Magnetic moments of Mn2Ru2O7 (Fd-3m)

The starting structure is that of Ru2Cd2O7 (I41/amd), with Cd replaced by Mn.

VASP relaxed the atoms and the lattice in PBE+U, with PBE PAW potentials (O, Mn_pv, Ru_pv), a 520 eV cutoff, Gaussian smearing of 0.05 eV, U = 3.9 eV on Mn d and 5×5×5 k-points along the computed cell's own vectors. r2SCAN was run once at that geometry, with no U, from the same starting spins. The spins are collinear and spin–orbit coupling is left out, so no moment has an orbital part. An atom's moment is the part within a sphere round it, so the atoms' moments needn't add up to the cell's. In a test, such moments on V to Ni lay typically 0.2 to 0.4 μB from measured ordered moments. In a test, a search of spin orders like the one below ended with antiparallel spins for three in four known antiferromagnets, and with parallel ones for seven in eight ferromagnets.

Computing times, on virtual CPUs of a shared server
Method | k-points | Work | Runs | Total CPU time
PBE+U (VASP) | 5×5×5 | 1 cell of 22 atoms, relaxed | 5 | 13 h
r2SCAN (VASP) | 5×5×5 | 1 cell of 22 atoms, fixed geometry | 1 | 41 min
A total includes any relaxation, mostly from another method's geometry, and further runs for band edges, spin states, other properties or references, whose cells and meshes can differ.

In a metal, r2SCAN tends to overstate moments. The PBE+U formation energy is against the pure elements, each relaxed by the same method but with no U on Mn. It includes the fitted corrections of Wang et al. (2021) that the Materials Project uses: −0.687 eV for each O and −1.668 eV for each Mn. In a test on known compounds, such values lay typically 0.05 eV per atom from measured enthalpies, and over 0.18 in one case of ten. It doesn't show whether the crystal is stable against other compounds.

The crystal is cubic (Fd-3m). Its 22-atom cell in fractional coordinates:
a, b, c = 7.064, 7.064, 7.064 Å; α, β, γ = 120°, 120°, 90°
O 0.4534 0.9534 0.5
O 0.7034 0.2966 0
O 0.2966 0.7034 0
O 0.7034 0.7034 0
O 0.7034 0.7034 0.4068
O 0.2966 0.2966 0.5932
O 0.0466 0.5466 0.0932
O 0.0466 0.9534 0.5
O 0.4534 0.5466 0.5
O 0.4534 0.9534 0.9068
O 0.2966 0.2966 0
O 0.0466 0.5466 0.5
O 0 0 0
O 0.75 0.25 0.5
Mn 0.875 0.125 0.75
Mn 0.875 0.125 0.25
Mn 0.375 0.125 0.25
Mn 0.875 0.625 0.75
Ru 0.375 0.625 0.75
Ru 0.375 0.625 0.25
Ru 0.875 0.625 0.25
Ru 0.375 0.125 0.75

Spin moments in μB, in the same order of atoms:
PBE+U: −0.08 −0.08 −0.08 −0.08 −0.08 −0.08 −0.08 −0.08 −0.08 −0.08 −0.08 −0.08 −0.14 −0.14 4.55 4.55 4.55 4.55 −0.66 −0.66 −0.66 −0.66
r2SCAN: 0.17 0.17 0.17 0.17 0.17 0.17 0.17 0.17 0.17 0.17 0.17 0.17 −0.07 −0.07 4.45 4.45 4.45 4.45 1.64 1.64 1.64 1.64

Property | Method and value
Net spin moment of the 22-atom cell | PBE+U gives 14.80 μB, r2SCAN gives 27.67 μB
Formation energy | PBE+U gives −1.647 eV/atom
Volume | PBE+U gives 11.33 Å³ per atom

In PBE+U the state given has antiparallel spins that don't cancel, and no gap or one of under 0.1 eV. Its spins started with sizes of 5 μB on Mn and 2 μB on Ru. The crystal was first relaxed from a start with parallel spins, and two other patterns of signs were then tried at that geometry. The first state is the one given. The nearest other had antiparallel spins that cancel, and lay 16 meV per atom of Mn or Ru above it. An order that wasn't tried may lie lower. The relaxation kept the symmetry of the atoms and their starting spins. Any distortions of under 0.02 Å were then averaged out. The crystal started in the space group I41/amd and ended in Fd-3m. r2SCAN reached another spin state than PBE+U did.